Zn8SeTe7 (R3m)

Zn8SeTe7 was derived from Cd8SeTe7 (R3m; itself made from CdTe by substitution) by replacing Cd by Zn.

r2SCAN: meta-GGA DFT (VASP), gave the structure
HSE06: hybrid DFT (VASP), at the r2SCAN geometry
PBEsol: plane-wave DFT (VASP), relaxed for itself
MACE-MPA-0: machine-learned potential, relaxed for itself

Computing times, on virtual CPUs of a shared Intel Xeon server
Method | k-points | One run
r2SCAN (VASP) | 7×7×7 | 6.8 min on 16 CPUs
PBEsol (VASP) | 7×7×7 | 3.5 min on 8 CPUs
HSE06 (VASP) | 4×4×4 | 61 min on 16 CPUs
MACE-MPA-0 | n/a | under 1 s on 1 CPU
One run is the wall time to compute the 16-atom cell from scratch, at fixed geometry with those k-points, plus any analysis of its bands, orbitals and charges, which differs between methods. Semilocal runs correct the energies, forces and stresses of HSE06 (VASP) for a coarse k-mesh, and a single run's time leaves them out.

Spin-orbit coupling is left out of the properties listed below, though the crystal holds Te. The HSE06 k-mesh is coarse, which can put its gap about 0.1 eV off.

data_Zn8SeTe7
_symmetry_space_group_name_H-M 'R3m'
_symmetry_Int_Tables_number 160
_cell_length_a 4.287
_cell_length_b 4.287
_cell_length_c 83.881
_cell_angle_alpha 90
_cell_angle_beta 90
_cell_angle_gamma 120
loop_
_atom_site_label
_atom_site_fract_x
_atom_site_fract_y
_atom_site_fract_z
Se1 0 0 0.2186
Zn1 0 0 0.9991
Zn2 0 0 0.6235
Zn3 0 0 0.2479
Zn4 0 0 0.8771
Zn5 0 0 0.5014
Zn6 0 0 0.1259
Zn7 0 0 0.7503
Zn8 0 0 0.3747
Te1 0 0 0.9676
Te2 0 0 0.592
Te3 0 0 0.8455
Te4 0 0 0.4699
Te5 0 0 0.0944
Te6 0 0 0.7188
Te7 0 0 0.3432

Property | r2SCAN | HSE06 | PBEsol | MACE-MPA-0
Band gap (eV) | 1.23 | 1.71 | 0.74 | n/a
Formation energy (eV/atom) | −0.591 | n/a | −0.422 | −0.515
Volume per atom (Å³) | 27.81 | n/a | 27.25 | 29.09
Bulk modulus (GPa) | n/a | n/a | n/a | 47
Harmonic-mean electron mass (m_e) | 0.168 | n/a | 0.111 | n/a
Harmonic-mean hole mass (m_e) | 0.26 | n/a | 0.20 | n/a

In r2SCAN the gap is direct; the valence edge is mainly Te p.

At 0 K, MACE-MPA-0 finds no imaginary vibration in a supercell of 64 atoms.